Computed properties of Ag2MgSnCl6 (R3)

Ag2MgSnCl6 was derived from Ag2PbSnCl6 (R3) by replacing Pb by Mg.

We optimised the atoms and lattice with plane-wave r2SCAN, keeping the symmetry. For comparison we relaxed it with the hybrid HSE06, PBEsol and the machine-learned potential PET-MAD-S 1.6.

Computing times, on virtual CPUs of a shared AMD EPYC server
Method | k-points | One run
r2SCAN | 4×4×4 | 44 s on 1 CPU
PBEsol | 4×4×4 | 31 s on 1 CPU
r2SCAN+SOC | 4×4×4 | 88 s on 2 CPUs
PBE0 | 3×3×3 | 96 s on 1 CPU
HSE06 | 3×3×3 | 96 s on 1 CPU
PET-MAD-S 1.6 | n/a | under 1 s on 1 CPU
One run is the wall time to compute the 10-atom cell from scratch, at fixed geometry with those k-points, plus any analysis of its bands, orbitals and charges, which differs between methods. Semilocal runs correct the energies, forces and stresses of PBE0 and HSE06 for a coarse k-mesh, and a single run's time leaves them out.

The HSE06 k-mesh is coarse, which can put its gap about 0.05 eV off.

{"space_group": "R3 (No. 146, hexagonal axes)", "abc_angstrom": [6.818, 6.818, 18.364], "angles": [90, 90, 120], "sites": [["Cl", "9b", 0.0014, 0.2941, 0.1097], ["Cl", "9b", 0.301, 0.3194, 0.2681], ["Ag", "3a", 0, 0, 0.9902], ["Ag", "3a", 0, 0, 0.505], ["Sn", "3a", 0, 0, 0.7014], ["Mg", "3a", 0, 0, 0.1953]]}

Mg has 6 Cl at 2.51 to 2.54 Å; Ag has 6 Cl at 2.65 to 2.97 Å; Sn has 6 Cl at 2.79 to 2.92 Å.

Property | Method and value
Band gap (eV) | r2SCAN gives 3.48, HSE06 gives 4.24, PBEsol gives 2.84
Formation energy (eV/atom) | r2SCAN gives −1.210, HSE06 gives −1.125, PBEsol gives −1.039, PET-MAD-S 1.6 gives −1.215
Volume per atom (Å³) | r2SCAN gives 24.64, HSE06 gives 25.13, PBEsol gives 23.79, PET-MAD-S 1.6 gives 24.70
Mean static permittivity | r2SCAN gives 16.0, PBEsol gives 14.7
Bulk modulus (GPa) | HSE06 gives 37, PBEsol gives 44, PET-MAD-S 1.6 gives 39
Harmonic-mean electron mass (m_e) | r2SCAN gives 0.848, HSE06 gives 0.801, PBEsol gives 0.887

In r2SCAN the gap is indirect; the valence edge is mainly Cl p and Ag d.

At 0 K, r2SCAN finds no imaginary vibration at the zone centre.